Relaxed structures: NbMoS2Se2

In a sheet of NbMoS2Se2, one S atom in 12 (next to 1 Mo and 2 Nb) was replaced by P, As or Te. All runs used one cell of 36 atoms, in which the atoms and the in-plane lattice relaxed.

A sheet of NbMoS2Se2, relaxed in r2SCAN:
36
Lattice="-5.8038 10.0471 0 -5.8038 -10.0471 0 0 0 16.2718" pbc="T T F"
S -4.808 -5.024 6.529
S -10.612 -1.675 6.529
S -4.808 -1.675 6.529
S -10.612 1.675 6.529
S -4.808 1.675 6.529
S -4.808 5.024 6.529
S -7.774 -3.349 6.562
S -1.97 -3.349 6.562
S -7.774 0 6.562
S -1.97 0 6.562
S -7.774 3.349 6.562
S -1.97 3.349 6.562
Nb -5.774 -6.698 8.016
Mo -2.922 -5.024 8.042
Nb -5.774 -3.349 8.016
Mo -8.726 -1.675 8.042
Mo -2.922 -1.675 8.042
Nb -11.578 0 8.016
Nb -5.774 0 8.016
Mo -8.726 1.675 8.042
Mo -2.922 1.675 8.042
Nb -5.774 3.349 8.016
Mo -2.922 5.024 8.042
Nb -5.774 6.698 8.016
Se -4.817 -5.024 9.741
Se -7.761 -3.349 9.703
Se -1.957 -3.349 9.703
Se -10.621 -1.675 9.741
Se -4.817 -1.675 9.741
Se -7.761 0 9.703
Se -1.957 0 9.703
Se -10.621 1.675 9.741
Se -4.817 1.675 9.741
Se -7.761 3.349 9.703
Se -1.957 3.349 9.703
Se -4.817 5.024 9.741

A sheet of NbMoS2Se2, relaxed in PBEsol:
36
Lattice="-5.7185 9.8993 0 -5.7185 -9.8993 0 0 0 16.2718" pbc="T T F"
S -4.734 -4.95 6.525
S -10.453 -1.65 6.525
S -4.734 -1.65 6.525
S -10.453 1.65 6.525
S -4.734 1.65 6.525
S -4.734 4.95 6.525
S -7.661 -3.3 6.553
S -1.943 -3.3 6.553
S -7.661 0 6.553
S -1.943 0 6.553
S -7.661 3.3 6.553
S -1.943 3.3 6.553
Nb -5.697 -6.6 8.016
Mo -2.874 -4.95 8.04
Nb -5.697 -3.3 8.016
Mo -8.592 -1.65 8.04
Mo -2.874 -1.65 8.04
Nb -11.416 0 8.016
Nb -5.697 0 8.016
Mo -8.592 1.65 8.04
Mo -2.874 1.65 8.04
Nb -5.697 3.3 8.016
Mo -2.874 4.95 8.04
Nb -5.697 6.6 8.016
Se -4.744 -4.95 9.746
Se -7.647 -3.3 9.714
Se -1.928 -3.3 9.714
Se -10.463 -1.65 9.746
Se -4.744 -1.65 9.746
Se -7.647 0 9.714
Se -1.928 0 9.714
Se -10.463 1.65 9.746
Se -4.744 1.65 9.746
Se -7.647 3.3 9.714
Se -1.928 3.3 9.714
Se -4.744 4.95 9.746

P substituting for S (next to 1 Mo and 2 Nb) in a sheet of NbMoS2Se2, 1 in 12, relaxed in r2SCAN:
36
Lattice="-5.8103 10.062 0 -5.8103 -10.062 0 0 0 16.2718" pbc="T T F"
S -4.806 -4.998 6.489
S -10.616 -1.71 6.489
S -4.805 1.677 6.497
S -1.977 -3.366 6.559
S -7.788 -3.342 6.559
S -4.815 -1.682 6.552
S -7.763 -0.056 6.555
S -1.998 0.007 6.552
S -1.998 3.347 6.552
S -7.763 3.41 6.555
S -4.815 5.036 6.552
P -10.615 1.677 6.681
Nb -5.821 -6.622 8.001
Mo -8.714 -5.019 8.045
Mo -2.947 -5.01 8.046
Nb -5.782 -3.391 8.023
Mo -8.757 -1.698 8.046
Mo -2.904 -1.689 8.045
Nb -5.766 0.032 8.012
Mo -8.655 1.677 7.997
Mo -2.952 1.677 8.044
Nb -5.766 3.322 8.012
Nb -5.782 6.745 8.023
Nb -5.821 9.977 8.001
Se -7.772 -3.352 9.713
Se -1.961 -3.356 9.713
Se -4.817 -1.678 9.723
Se -7.768 -0.019 9.695
Se -1.971 0.012 9.711
Se -10.618 1.677 9.677
Se -1.971 3.342 9.711
Se -7.768 3.373 9.695
Se -4.817 5.032 9.723
Se -4.821 -5.025 9.775
Se -10.631 -1.683 9.775
Se -4.828 1.677 9.766

P substituting for S (next to 1 Mo and 2 Nb) in a sheet of NbMoS2Se2, 1 in 12, relaxed in PBEsol:
36
Lattice="-5.7247 9.9133 0 -5.7247 -9.9133 0 0 0 16.2718" pbc="T T F"
S -4.73 -4.917 6.493
S -7.678 -3.292 6.547
S -1.953 -3.317 6.547
S -10.455 -1.692 6.493
S -4.741 -1.654 6.543
S -7.647 -0.051 6.544
S -1.975 0 6.537
S -4.721 1.652 6.5
S -1.975 3.305 6.537
S -7.647 3.356 6.544
S -4.741 4.958 6.543
P -10.453 1.652 6.688
Nb -5.753 -6.52 7.997
Mo -8.587 -4.943 8.042
Mo -2.89 -4.944 8.045
Nb -5.715 -3.322 8.022
Mo -8.614 -1.665 8.045
Mo -2.862 -1.666 8.042
Nb -5.688 0.027 8.013
Mo -8.512 1.652 8.003
Mo -2.888 1.652 8.043
Nb -5.688 3.278 8.013
Nb -5.715 6.626 8.022
Nb -5.753 9.825 7.997
Se -7.66 -3.303 9.726
Se -1.935 -3.306 9.726
Se -4.746 -1.651 9.733
Se -7.65 -0.016 9.712
Se -1.943 0.006 9.724
Se -10.465 1.652 9.668
Se -7.649 3.321 9.712
Se -1.943 3.299 9.724
Se -4.746 4.956 9.733
Se -4.751 -4.947 9.77
Se -10.476 -1.662 9.77
Se -4.747 1.652 9.766

As substituting for S (next to 1 Mo and 2 Nb) in a sheet of NbMoS2Se2, 1 in 12, relaxed in r2SCAN:
36
Lattice="-5.8121 10.0365 0 -5.8121 -10.0365 0 0 0 16.2718" pbc="T T F"
As -10.572 1.673 6.314
S -4.812 -1.685 6.522
S -1.999 -0.019 6.549
S -1.999 3.365 6.549
S -4.812 5.031 6.522
S -4.829 -5.042 6.561
S -7.795 -3.355 6.572
S -1.983 -3.336 6.572
S -10.641 -1.649 6.561
S -7.749 0 6.555
S -4.785 1.673 6.565
S -7.749 3.346 6.555
Nb -5.857 -6.755 8.023
Nb -5.785 -3.336 8.024
Mo -8.706 -1.669 8.037
Nb -5.771 -0.037 8.025
Nb -0.044 0.064 8.023
Mo -8.749 1.673 8.008
Nb -5.77 3.382 8.025
Mo -8.706 5.015 8.037
Nb -5.785 6.681 8.024
Mo -2.944 -1.674 8.06
Mo -2.859 1.673 8.061
Mo -2.944 5.02 8.06
Se -4.822 -5.039 9.723
Se -7.778 -3.344 9.71
Se -1.966 -3.347 9.71
Se -10.634 -1.652 9.723
Se -7.767 0.001 9.705
Se -1.972 -0.026 9.742
Se -10.631 1.673 9.734
Se -4.805 1.673 9.728
Se -7.767 3.345 9.705
Se -1.972 3.371 9.742
Se -4.832 -1.69 9.771
Se -4.832 5.036 9.771

As substituting for S (next to 1 Mo and 2 Nb) in a sheet of NbMoS2Se2, 1 in 12, relaxed in PBEsol:
36
Lattice="-5.7201 9.8605 0 -5.7201 -9.8605 0 0 0 16.2718" pbc="T T F"
As -10.411 1.643 6.238
S -4.75 -4.993 6.548
S -4.733 -1.659 6.512
S -10.47 -1.581 6.548
S -7.648 0.023 6.549
S -1.94 -0.004 6.547
S -7.648 3.264 6.549
S -1.94 3.291 6.547
S -4.733 4.946 6.512
S -7.682 -3.279 6.568
S -1.962 -3.295 6.568
S -4.699 1.643 6.555
Nb -5.695 -3.302 8.008
Mo -8.587 -1.602 8.034
Mo -2.889 -1.638 8.047
Nb -5.689 -0.028 8.016
Mo -8.625 1.643 8.042
Nb -5.689 3.315 8.016
Mo -8.587 4.889 8.034
Mo -2.889 4.925 8.047
Nb -5.695 6.589 8.008
Nb -5.747 -9.777 8.057
Nb -5.747 -6.657 8.057
Mo -2.807 1.643 8.061
Se -4.748 -4.951 9.744
Se -7.656 -3.277 9.7
Se -1.935 -3.297 9.7
Se -10.468 -1.622 9.744
Se -7.637 0.008 9.728
Se -4.73 1.643 9.732
Se -7.637 3.279 9.728
Se -4.754 -1.666 9.758
Se -1.939 -0.03 9.755
Se -10.465 1.643 9.797
Se -1.939 3.317 9.755
Se -4.754 4.953 9.758

Te substituting for S (next to 1 Mo and 2 Nb) in a sheet of NbMoS2Se2, 1 in 12, relaxed in r2SCAN:
36
Lattice="-5.8202 10.0744 0 -5.8202 -10.0744 0 0 0 16.2718" pbc="T T F"
Te -10.63 1.679 6.085
S -4.816 -4.987 6.508
S -10.636 -1.73 6.508
S -4.821 1.679 6.53
S -1.975 -3.373 6.59
S -7.795 -3.343 6.59
S -4.822 -1.678 6.585
S -7.759 -0.054 6.571
S -2.013 0.004 6.579
S -7.759 3.412 6.571
S -2.013 3.354 6.579
S -4.822 5.037 6.585
Nb -5.819 -6.616 7.991
Nb -5.779 0.039 8.049
Mo -8.647 1.679 8.004
Nb -5.779 3.319 8.049
Nb -5.819 9.974 7.991
Mo -8.726 -5.027 8.072
Mo -2.956 -5.03 8.06
Nb -5.801 -3.386 8.052
Mo -8.776 -1.686 8.06
Mo -2.906 -1.689 8.072
Mo -2.971 1.679 8.072
Nb -5.801 6.744 8.052
Se -10.642 1.679 9.57
Se -1.969 -3.376 9.735
Se -7.789 -3.34 9.735
Se -7.79 -0.008 9.711
Se -1.961 0.013 9.717
Se -1.961 3.346 9.717
Se -7.79 3.366 9.711
Se -4.84 -5.042 9.78
Se -10.66 -1.674 9.78
Se -4.823 -1.677 9.752
Se -4.835 1.679 9.804
Se -4.823 5.035 9.752

Te substituting for S (next to 1 Mo and 2 Nb) in a sheet of NbMoS2Se2, 1 in 12, relaxed in PBEsol:
36
Lattice="-5.7316 9.9202 0 -5.7316 -9.9202 0 0 0 16.2718" pbc="T T F"
Te -10.47 1.653 6.051
S -4.744 -4.942 6.533
S -10.475 -1.672 6.533
S -7.681 -3.303 6.581
S -1.949 -3.311 6.581
S -4.745 -1.658 6.556
S -7.653 -0.024 6.559
S -1.971 -0.007 6.566
S -4.736 1.653 6.552
S -7.653 3.331 6.559
S -1.971 3.314 6.566
S -4.745 4.965 6.556
Nb -5.739 -6.587 8.015
Mo -2.889 -4.966 8.05
Nb -5.716 -3.314 8.041
Mo -8.62 -1.648 8.05
Nb -5.704 0.004 8.039
Mo -8.557 1.653 8.019
Nb -5.704 3.303 8.039
Nb -5.716 6.621 8.041
Nb -5.739 9.894 8.015
Mo -2.878 -1.655 8.065
Mo -2.882 1.653 8.065
Mo -2.878 4.962 8.065
Se -7.67 -3.297 9.732
Se -1.938 -3.317 9.732
Se -7.667 0.003 9.724
Se -1.929 -0.001 9.734
Se -10.477 1.653 9.659
Se -7.667 3.304 9.724
Se -1.929 3.308 9.734
Se -4.759 -4.969 9.76
Se -4.755 -1.655 9.767
Se -10.49 -1.644 9.76
Se -4.752 1.653 9.772
Se -4.755 4.962 9.767
